Crystal record: YLi2Sn2 (P4/nmm)

This crystal was derived from YCu2Sn2 (P4/nmm) by replacing Cu by Li.

The geometry is from PBEsol (420 eV cutoff) under symmetry constraints. Values from the hybrid HSE06, the machine-learned potential PET-OMat-S and r2SCAN follow a separate relaxation.

Computing times, on virtual CPUs of a shared AMD EPYC server
Method | k-points | One run
PBEsol | 7×7×3 | 22 s on 1 CPU
r2SCAN | 7×7×3 | 26 s on 1 CPU
HSEsol | 7×7×3 | 46 s on 4 CPUs
HSE06 | 7×7×3 | 44 s on 4 CPUs
PET-OMat-S | n/a | under 1 s on 1 CPU
One run is the wall time to compute the 10-atom cell from scratch, at fixed geometry with those k-points, plus any analysis of its bands, orbitals and charges, which differs between methods.

HSE06 tends to make a metal's bands too wide and its moments too large, so a GGA is often nearer to measurement. The density of states is a broadened average over interpolated bands, and can be 20% or more from the value at the Fermi level itself.

Property | PBEsol | HSE06 | PET-OMat-S | r2SCAN
Formation energy (eV/atom) | −0.500 | −0.504 | −0.490 | −0.518
Volume per atom (Å³) | 21.08 | 21.65 | 22.33 | 22.27
Bulk modulus (GPa) | n/a | n/a | 43 | n/a
Density of states at E_F (states/eV per atom) | 0.37 | 0.33 | n/a | 0.38
Highest phonon at Γ (cm⁻¹) | n/a | n/a | 504 | 514

It has no band gap in PBEsol, and the states at the Fermi level are mainly Sn p and Y d. It has none in HSEsol or HSE06 either. With 9×9×4 k-points in place of 7×7×3, PBEsol gives a density of states at E_F of 0.42 states/eV per atom.

At 0 K, PET-OMat-S finds no imaginary vibration in a supercell of 40 atoms.

The crystal is tetragonal (P4/nmm). Its primitive cell in POSCAR format:
YLi2Sn2
1.0
-4.3419 0 0
0 -4.3419 0
0 0 11.1797
Li Y Sn
4 2 4
Direct
0 0 0
0.5 0.5 0
0.5 0 0.638
0 0.5 0.362
0.5 0 0.2524
0 0.5 0.7476
0 0 0.5
0.5 0.5 0.5
0.5 0 0.86
0 0.5 0.14